Relaxed structures: CsGeBr3

In CsGeBr3, every Br atom was replaced by Cl or I. Each began in the structure of CsGeBr3, and the atoms and the lattice relaxed within its symmetry.

CsGeCl3 (R3m), relaxed in PBEsol (GPAW):
{"group": "R3m", "cell": {"a": 7.412, "c": 9.126}, "sites": [["Cl", "9b", 0.0143, 0.5071, 0.0094], ["Cs", "3a", 0, 0, 0.0003], ["Ge", "3a", 0, 0, 0.4895]]}

CsGeCl3 (R3m), held on the lattice of CsGeBr3, relaxed in PBEsol (GPAW):
{"group": "R3m", "cell": {"a": 7.735, "c": 9.525}, "sites": [["Cl", "9b", 0.0309, 0.5155, 0.0127], ["Cs", "3a", 0, 0, 0.9999], ["Ge", "3a", 0, 0, 0.4799]]}
